Computed properties of AgTaNbSb3 (I212121)

AgTaNbSb3 was derived from CuNb2Sb3 (P-4m2) by replacing 50% of the Nb by Ta in an ordered pattern, then replacing Cu by Ag.

Method
We optimised the atoms and lattice with plane-wave r2SCAN in VASP, keeping the symmetry. For comparison we relaxed it with PBEsol (VASP) and the machine-learned potential PET-OMat-S.

Computing times, on virtual CPUs of a shared Intel Xeon server
Method | k-points | One run
r2SCAN (VASP) | 6×6×6 | 2.8 min on 16 CPUs
PBEsol (VASP) | 6×6×6 | 2.2 min on 4 CPUs
PET-OMat-S | n/a | under 1 s on 1 CPU
One run is the wall time to compute the 12-atom cell from scratch, at fixed geometry with those k-points, plus any analysis of its bands, orbitals and charges, which differs between methods.

The density of states is a broadened average over interpolated bands, and can be 20% or more from the value at the Fermi level itself.

Structure
data_AgTaNbSb3
_symmetry_space_group_name_H-M 'I212121'
_symmetry_Int_Tables_number 24
_cell_length_a 5.469
_cell_length_b 5.469
_cell_length_c 16.791
_cell_angle_alpha 90
_cell_angle_beta 90
_cell_angle_gamma 90
loop_
_atom_site_label
_atom_site_fract_x
_atom_site_fract_y
_atom_site_fract_z
Ag1 0.25 0.4999 0
Ta1 0 0.25 0.3673
Nb1 0 0.25 0.867
Sb1 0.25 0.9999 0
Sb2 0 0.25 0.1919
Sb3 0 0.25 0.6917

Properties
Property | Method and value
Formation energy (eV/atom) | r2SCAN gives −0.046, PBEsol gives −0.083, PET-OMat-S gives −0.004
Volume per atom (Å³) | r2SCAN gives 20.92, PBEsol gives 20.38, PET-OMat-S gives 21.30
Bulk modulus (GPa) | PET-OMat-S gives 112
Density of states within 0.4 eV of E_F (states/eV per atom) | r2SCAN gives 0.52, PBEsol gives 0.53

It has no band gap in r2SCAN, and the states at the Fermi level are mainly Nb d and Ta d.

Stability
At 0 K, PET-OMat-S finds no imaginary vibration in a supercell of 48 atoms.